CrNbS4 (Cm)

The starting structure is that of MoS2 (R3m), with Mo replaced by equal parts of Cr and Nb in one ordered arrangement.

The geometry is from PBE+D3(BJ) (VASP, 500 eV cutoff) under symmetry constraints.

Computing times, on virtual CPUs of a shared server
Method | k-points | One run
PBE+D3(BJ) (VASP) | 11×7×11 | 5.5 min on 8 CPUs
One run is the wall time to compute the 6-atom cell from scratch, at fixed geometry with those k-points, plus any analysis of its bands, orbitals and charges, which differs between methods.

The density of states is a broadened average over interpolated bands, and can be 20% or more from the value at the Fermi level itself. The formation energy's elemental references include the S8 molecule. The spins were started parallel, and another order may lie lower.

data_CrNbS4
_symmetry_space_group_name_H-M 'Cm'
_symmetry_Int_Tables_number 8
_cell_length_a 11.703
_cell_length_b 3.186
_cell_length_c 5.494
_cell_angle_alpha 90
_cell_angle_beta 99.05
_cell_angle_gamma 90
loop_
_atom_site_label
_atom_site_fract_x
_atom_site_fract_y
_atom_site_fract_z
S1 0.8662 0 0.2733
S2 0.1351 0 0.364
S3 0.3737 0 0.8054
S4 0.6259 0 0.8898
Cr1 0.0005 0 0.0076
Nb1 0.5006 0 0.4938

Property | PBE+D3(BJ)
Formation energy (eV/atom) | −0.956
Spin moment per atom (μB) | 0.08
Volume per atom (Å³) | 16.86
Density of states at E_F (states/eV per atom) | 0.50

It has no band gap in PBE+D3(BJ), and the states at the Fermi level are mainly Cr d, Nb d and S p.